Relaxed structures: TiSSe

Sheets with different numbers of (0001) layers were taken from layered TiSSe, stacked as in the bulk. Each sheet stands free in vacuum, and its atoms and in-plane lattice relaxed.

A sheet of TiSSe (P63mc), 3 layers, relaxed in PBE+D3(BJ) (VASP):
9
Lattice="3.3738 0 0 -1.6869 2.9218 0 0 0 28.0595" pbc="T T F"
S 0 1.948 6.373
Ti 1.687 0.974 7.797
Se 0 1.948 9.495
S 1.687 0.974 12.473
Ti 0 1.948 13.891
Se 1.687 0.974 15.589
S 0 1.948 18.569
Ti 1.687 0.974 19.989
Se 0 1.948 21.693
